Crystal record: HfZr2SiN2 (Amm2)

HfZr2SiN2 was modelled from HfZr2TiN2 (Amm2; itself made from Hf2N by substitution) by replacing Ti by Si.

How was it computed?
PBEsol: plane-wave DFT (VASP), gave the structure
SevenNet-l3i5: machine-learned potential, relaxed for itself

Computing times, on virtual CPUs of a shared server
Method | k-points | One run
PBEsol (VASP) | 11×7×7 | 3 min on 1 CPU
SevenNet-l3i5 | n/a | under 1 s on 1 CPU
One run is the wall time to compute the 6-atom cell from scratch, at fixed geometry with those k-points, plus any analysis of its bands, orbitals and charges, which differs between methods.

An atom moved by 1.3 Å as the cell relaxed, so its bonds may not be those that it was built with. The cell's proportions changed by 88% as it relaxed. A machine-learned potential finds that this structure, once disturbed, distorts and gains at least 44 meV per atom. The density of states is a broadened average over interpolated bands, and can be 20% or more from the value at the Fermi level itself.

Where are the atoms?
data_HfZr2SiN2
_symmetry_space_group_name_H-M 'Amm2'
_symmetry_Int_Tables_number 38
_cell_length_a 3.189
_cell_length_b 5.916
_cell_length_c 10.526
_cell_angle_alpha 90
_cell_angle_beta 90
_cell_angle_gamma 90
loop_
_atom_site_label
_atom_site_fract_x
_atom_site_fract_y
_atom_site_fract_z
N1 0 0 0.0549
N2 0.5 0 0.3913
Si1 0 0 0.7146
Zr1 0.5 0.2471 0.0351
Hf1 0 0 0.2689

What does the calculation predict?
Property | Method and value
Formation energy (eV/atom) | PBEsol gives −1.086, SevenNet-l3i5 gives −1.028
Volume per atom (Å³) | PBEsol gives 16.55, SevenNet-l3i5 gives 17.02
Density of states at E_F (states/eV per atom) | PBEsol gives 0.53

It has no band gap in PBEsol, and the states at the Fermi level are mainly Zr d and Hf d.

What is known of its stability?
At 0 K, SevenNet-l3i5 finds a vibration that is very soft or unstable.